Relaxed structures: Ga8Se7S

In Ga8Se7S, one Ga atom in 16 (site 2 of 8) was replaced by Al, Ge or Cd. All runs used one cell of 32 atoms, in which the atoms and the lattice relaxed.

Al substituting for Ga (site 2 of 8) in Ga8Se7S (Cm), 1 in 16, relaxed in PBE+D3(BJ):
32
Lattice="1.2615 -3.7476 -6.3665 1.2615 3.7475 -6.3664 14.9079 -1.8737 6.2516" pbc="T T T"
Ga 3.099 -1.873 -9.293
S 3.922 0 -8.041
Ga 8.24 -0.001 -7.192
Ga 16.24 -1.863 -6.73
Ga 10.636 0 -6.72
Se 6.861 -1.874 -6.371
Ga 2.472 0.009 -6.151
Se 11.592 -1.875 -5.43
Se 3.435 -1.873 -4.84
Se 3.433 1.874 -4.834
Ga 7.609 -1.875 -4.019
Ga 7.609 1.873 -4.018
Ga 15.602 -3.747 -3.512
Ga 10.004 -1.875 -3.541
Ga 15.712 0.001 -3.503
Ga 10.004 1.874 -3.541
Se 6.238 -3.748 -3.179
Se 6.238 -0.001 -3.179
Al 1.976 -1.873 -2.867
Se 14.25 -1.856 -2.711
Se 10.958 -3.748 -2.247
Se 10.955 -0.001 -2.247
S 2.66 0.001 -1.675
Ga 6.978 -0.001 -0.826
Ga 14.979 -1.883 -0.364
Ga 9.373 -0.001 -0.353
Se 5.597 -1.875 -0.004
Ga 1.21 -0.008 0.215
Se 13.634 -3.747 0.509
Se 13.636 0.001 0.491
Se 10.332 -1.874 0.937
Se 12.989 -1.89 3.655

Ge substituting for Ga (site 2 of 8) in Ga8Se7S (Cm), 1 in 16, relaxed in PBE+D3(BJ):
32
Lattice="1.248 -3.781 -6.3788 1.248 3.7811 -6.3789 14.8699 -1.8904 6.2877" pbc="T T T"
Ga 3.072 -1.889 -9.3
S 3.93 -0.139 -7.997
Ga 8.197 0 -7.192
Ga 10.595 0.001 -6.725
Se 6.836 -1.891 -6.362
Ga 2.461 -3.761 -6.152
Ga 2.461 -0.018 -6.151
Se 11.544 -1.891 -5.44
Se 3.428 -1.89 -4.852
Se 3.403 1.891 -4.864
Ga 7.576 -1.89 -4.005
Ga 7.566 1.889 -4.014
Ga 9.971 -1.891 -3.533
Ga 15.59 0 -3.543
Ga 9.965 1.89 -3.541
Se 6.211 -3.781 -3.17
Se 6.209 -0.001 -3.17
Ge 1.971 -1.89 -2.785
Se 14.204 -1.886 -2.698
Se 10.919 -3.785 -2.253
Se 10.92 0.003 -2.253
S 2.682 0.141 -1.618
Ga 6.95 -0.001 -0.813
Ga 14.938 -1.895 -0.345
Ga 9.348 -0.002 -0.346
Ga 14.938 1.896 -0.345
Se 5.577 -1.891 0.005
Se 13.57 -3.78 0.475
Se 13.589 0.001 0.496
Se 10.3 -1.891 0.939
Ga 14.312 0.001 2.856
Se 12.958 -1.894 3.68
